Relaxed structures: AgCrS2

A uniaxial stress strained AgCrS2 along [1-100]. Positive strain is tensile. The atoms and the rest of the lattice relaxed, so that the only stress is the imposed one.

AgCrS2 (R3m), -1.5% uniaxial strain along [1-100], spin-polarized, relaxed in PBEsol (VASP):
{"group": "Cm", "cell": {"a": 5.928, "b": 3.488, "c": 6.976, "beta": 106.38}, "sites": [["Ag", "2a", 0.3469, 0.5, 0.5385], ["Cr", "2a", 0.4989, 0.5, 0.9972], ["S", "2a", 0.225, 0.5, 0.1825], ["S", "2a", 0.2678, 0, 0.7976]]}

AgCrS2 (R3m), -0.75% uniaxial strain along [1-100], spin-polarized, relaxed in PBEsol (VASP):
{"group": "Cm", "cell": {"a": 5.973, "b": 3.481, "c": 6.967, "beta": 106.55}, "sites": [["Ag", "2a", 0.3468, 0.5, 0.539], ["Cr", "2a", 0.4989, 0.5, 0.9971], ["S", "2a", 0.2261, 0.5, 0.1821], ["S", "2a", 0.2668, 0, 0.7976]]}

AgCrS2 (R3m), +0.75% uniaxial strain along [1-100], spin-polarized, relaxed in PBEsol (VASP):
{"group": "Cm", "cell": {"a": 6.064, "b": 3.468, "c": 6.951, "beta": 106.97}, "sites": [["Ag", "2a", 0.1538, 0, 0.4602], ["Cr", "2a", 0.0009, 0, 0.003], ["S", "2a", 0.2351, 0.5, 0.2024], ["S", "2a", 0.2716, 0, 0.8185]]}

AgCrS2 (R3m), +1.5% uniaxial strain along [1-100], spin-polarized, relaxed in PBEsol (VASP):
{"group": "Cm", "cell": {"a": 6.109, "b": 3.462, "c": 6.944, "beta": 107.19}, "sites": [["Ag", "2a", 0.1541, 0, 0.4598], ["Cr", "2a", 0.0008, 0, 0.0031], ["S", "2a", 0.236, 0.5, 0.2025], ["S", "2a", 0.2705, 0, 0.8189]]}

AgCrS2 (R3m), +1.5% uniaxial strain along [1-100], other dimensions held, spin-polarized, relaxed in PBEsol (VASP):
{"group": "Cm", "cell": {"a": 6.109, "b": 3.475, "c": 6.968, "beta": 106.99}, "sites": [["Ag", "2a", 0.1539, 0, 0.4601], ["Cr", "2a", 0.0009, 0, 0.003], ["S", "2a", 0.2352, 0.5, 0.202], ["S", "2a", 0.2714, 0, 0.8191]]}
